Relaxed structures: Sn2GeSi7

In Sn2GeSi7, every Si atom was replaced by C or Pb. Each began in the structure of Sn2GeSi7, and the atoms and the lattice relaxed within its symmetry.

Sn2GeC7 (Imm2), unstable to distortion according to a learned potential, relaxed in PBEsol (VASP):
{"group": "Imm2", "cell": {"a": 2.663, "b": 2.982, "c": 28.535}, "sites": [["C", "2a", 0, 0, 0.0309], ["C", "2a", 0, 0, 0.4697], ["C", "2a", 0, 0, 0.5908], ["C", "2b", 0, 0.5, 0.0637], ["C", "2b", 0, 0.5, 0.3283], ["C", "2b", 0, 0.5, 0.5022], ["C", "2b", 0, 0.5, 0.9423], ["Ge", "2a", 0, 0, 0.2845], ["Sn", "2a", 0, 0, 0.8878], ["Sn", "2b", 0, 0.5, 0.6498]]}

Sn2GeC7 (Imm2), unstable to distortion according to a learned potential, relaxed in LDA (CP2K):
{"group": "Imm2", "cell": {"a": 2.644, "b": 2.955, "c": 28.097}, "sites": [["C", "2a", 0, 0, 0.0639], ["C", "2a", 0, 0, 0.3285], ["C", "2a", 0, 0, 0.5019], ["C", "2a", 0, 0, 0.9413], ["C", "2b", 0, 0.5, 0.031], ["C", "2b", 0, 0.5, 0.4693], ["C", "2b", 0, 0.5, 0.5914], ["Ge", "2b", 0, 0.5, 0.2848], ["Sn", "2a", 0, 0, 0.6504], ["Sn", "2b", 0, 0.5, 0.8876]]}

Sn2GePb7 (Imm2), unstable to distortion according to a learned potential, relaxed in PBEsol (VASP):
{"group": "Imm2", "cell": {"a": 4.701, "b": 4.745, "c": 33.988}, "sites": [["Ge", "2a", 0, 0, 0.2496], ["Pb", "2a", 0, 0, 0.0528], ["Pb", "2a", 0, 0, 0.4467], ["Pb", "2a", 0, 0, 0.6585], ["Pb", "2b", 0, 0.5, 0.1055], ["Pb", "2b", 0, 0.5, 0.2931], ["Pb", "2b", 0, 0.5, 0.499], ["Pb", "2b", 0, 0.5, 0.8928], ["Sn", "2a", 0, 0, 0.8435], ["Sn", "2b", 0, 0.5, 0.7084]]}

Sn2GePb7 (Imm2), unstable to distortion according to a learned potential, relaxed in LDA (CP2K):
{"group": "Imm2", "cell": {"a": 4.602, "b": 4.619, "c": 32.7}, "sites": [["Ge", "2a", 0, 0, 0.2496], ["Pb", "2a", 0, 0, 0.0521], ["Pb", "2a", 0, 0, 0.4474], ["Pb", "2a", 0, 0, 0.6565], ["Pb", "2b", 0, 0.5, 0.1043], ["Pb", "2b", 0, 0.5, 0.2942], ["Pb", "2b", 0, 0.5, 0.4995], ["Pb", "2b", 0, 0.5, 0.8947], ["Sn", "2a", 0, 0, 0.8447], ["Sn", "2b", 0, 0.5, 0.7069]]}
